Relaxed structures: HfMoCSi

In HfMoCSi, every Mo atom was replaced by V, Ta or W. Each began in the structure of HfMoCSi, and the atoms and the lattice relaxed within its symmetry.

HfTaCSi (R3m), unstable to distortion according to a learned potential, relaxed in PBEsol:
{"group": "R3m", "cell": {"a": 3.163, "c": 19.99}, "sites": [["C", "3a", 0, 0, 0.2526], ["Hf", "3a", 0, 0, 0.5217], ["Si", "3a", 0, 0, 0.7468], ["Ta", "3a", 0, 0, 0.9789]]}

HfWCSi (R3m), unstable to distortion according to a learned potential, relaxed in PBEsol:
{"group": "R3m", "cell": {"a": 3.191, "c": 19.032}, "sites": [["C", "3a", 0, 0, 0.7444], ["Hf", "3a", 0, 0, 0.4773], ["Si", "3a", 0, 0, 0.2572], ["W", "3a", 0, 0, 0.0211]]}

HfTaCSi (R3m), held on the lattice of HfMoCSi, relaxed in PBEsol:
{"group": "R3m", "cell": {"a": 3.185, "c": 19.058}, "sites": [["C", "3a", 0, 0, 0.2526], ["Hf", "3a", 0, 0, 0.5202], ["Si", "3a", 0, 0, 0.7469], ["Ta", "3a", 0, 0, 0.9803]]}
